Relaxed structures: SiGe2N4

Hydrostatic pressure was applied to SiGe2N4. The atoms and the lattice relaxed at each pressure.

SiGe2N4 (P21/m), at 4 GPa, relaxed in PBEsol (VASP):
{"group": "P2_1/m", "cell": {"a": 7.823, "b": 3.005, "c": 7.856, "beta": 119.49}, "sites": [["Ge", "2e", 0.1643, 0.75, 0.7598], ["Ge", "2e", 0.4055, 0.25, 0.174], ["N", "2e", 0.0143, 0.25, 0.6926], ["N", "2e", 0.302, 0.25, 0.3403], ["N", "2e", 0.3277, 0.75, 0.0253], ["N", "2e", 0.33, 0.75, 0.659], ["Si", "2e", 0.2384, 0.75, 0.4098]]}

SiGe2N4 (P21/m), at 8 GPa, relaxed in PBEsol (VASP):
{"group": "P2_1/m", "cell": {"a": 7.77, "b": 2.989, "c": 7.805, "beta": 119.4}, "sites": [["Ge", "2e", 0.1626, 0.75, 0.7585], ["Ge", "2e", 0.4059, 0.25, 0.1726], ["N", "2e", 0.0128, 0.25, 0.6921], ["N", "2e", 0.3037, 0.25, 0.3404], ["N", "2e", 0.3272, 0.75, 0.0239], ["N", "2e", 0.33, 0.75, 0.6592], ["Si", "2e", 0.2403, 0.75, 0.4101]]}

SiGe2N4 (P21/m), at 12 GPa, relaxed in PBEsol (VASP):
{"group": "P2_1/m", "cell": {"a": 7.72, "b": 2.975, "c": 7.755, "beta": 119.29}, "sites": [["Ge", "2e", 0.1609, 0.75, 0.7573], ["Ge", "2e", 0.4063, 0.25, 0.1711], ["N", "2e", 0.0111, 0.25, 0.6917], ["N", "2e", 0.3055, 0.25, 0.3406], ["N", "2e", 0.3268, 0.75, 0.0226], ["N", "2e", 0.3299, 0.75, 0.6594], ["Si", "2e", 0.2423, 0.75, 0.4105]]}
